Relaxed structures: SrMn2O4

In SrMn2O4, one Mn atom in 8 (site 1 of 2) was replaced by Fe, Ni or Zn. All runs used one cell of 28 atoms, in which the atoms and the lattice relaxed.

Fe substituting for Mn (site 1 of 2) in SrMn2O4 (C2/c), 1 in 8, spin-polarized, relaxed in PBE:
28
Lattice="3.059 -3.0662 -4.9261 -3.0564 3.0255 -4.8989 5.9359 5.9114 0.0233" pbc="T T T"
Mn 2.971 1.441 -8.577
O 1.353 0.842 -7.804
O 4.547 5.076 -7.83
O 3.783 1.512 -6.862
O 2.142 4.366 -6.861
Mn 4.504 -0.075 -6.131
Mn 1.508 -0.048 -6.141
Mn 4.448 5.89 -6.128
O 6.81 1.449 -5.398
O 5.169 4.304 -5.397
O -0.877 4.433 -5.383
O 0.794 1.521 -5.338
Sr 2.964 2.946 -4.901
Sr -3.033 3.026 -4.903
O 1.663 -0.938 -4.478
O 4.405 0.74 -4.429
O 1.525 5.135 -4.41
O 4.381 6.72 -4.41
Mn 6.004 1.395 -3.68
Fe -0.021 1.485 -3.678
Mn 5.981 4.375 -3.682
O 1.512 2.162 -2.923
O 4.368 3.746 -2.923
Sr 2.99 -0.055 -2.453
Sr 2.929 5.936 -2.432
O -0.837 1.449 -2.018
O 6.77 4.449 -1.95
Mn 4.475 2.928 -1.217

Ni substituting for Mn (site 1 of 2) in SrMn2O4 (C2/c), 1 in 8, spin-polarized, relaxed in PBE:
28
Lattice="3.0691 -3.0454 -4.9273 -3.0171 3.0297 -4.8847 5.9373 5.9254 -0.0225" pbc="T T T"
Mn 3.017 1.484 -8.599
O 1.424 0.854 -7.819
O 4.579 5.129 -7.833
Sr 6.03 2.906 -7.364
O 3.835 1.546 -6.892
O 2.165 4.382 -6.89
Mn 4.479 -0.08 -6.175
Mn 1.535 -0.029 -6.141
Mn 4.53 5.949 -6.129
O 0.782 1.52 -5.39
O 6.844 1.486 -5.414
O 5.174 4.322 -5.412
O -0.84 4.43 -5.405
Sr -2.995 3.035 -4.879
Sr 2.978 2.963 -4.94
O 1.647 -0.911 -4.462
O 4.429 0.739 -4.471
O 1.564 5.151 -4.428
O 4.428 6.719 -4.41
Mn 6.013 1.419 -3.71
Ni 0.001 1.494 -3.677
Mn 5.991 4.385 -3.705
O 1.511 2.194 -2.966
O 4.375 3.763 -2.948
Sr 2.997 -0.047 -2.475
O -0.78 1.468 -1.964
O 6.779 4.483 -1.971
Mn 4.478 2.942 -1.246

Zn substituting for Mn (site 1 of 2) in SrMn2O4 (C2/c), 1 in 8, spin-polarized, relaxed in PBE:
28
Lattice="2.9782 -2.9942 -4.9755 -2.8982 2.9524 -4.8982 6.0796 6.1512 -0.024" pbc="T T T"
Mn 3.088 1.549 -8.655
O 1.548 0.764 -7.925
O 4.693 5.299 -7.911
O 3.896 1.668 -6.953
O 2.321 4.465 -6.924
Mn 1.545 -0.001 -6.184
Mn 4.638 6.093 -6.172
O 0.939 1.608 -5.515
O 6.847 1.685 -5.468
O -0.704 4.409 -5.383
O 5.273 4.482 -5.438
Sr 3.064 3.047 -4.938
Sr 3.189 9.088 -4.907
O 4.475 0.851 -4.481
O 1.679 5.232 -4.454
O 4.487 6.838 -4.484
O 1.541 -0.766 -4.443
Zn 0.055 1.497 -3.696
Mn 6.033 1.599 -3.747
Mn 6.08 4.601 -3.737
O 4.511 3.912 -2.962
O 1.703 2.306 -2.932
Sr 3.001 0.056 -2.509
Sr 3.126 6.097 -2.478
O 6.894 4.735 -2.033
O -0.828 1.386 -1.877
Mn 4.544 3.096 -1.259
Mn 1.552 3.051 -1.244
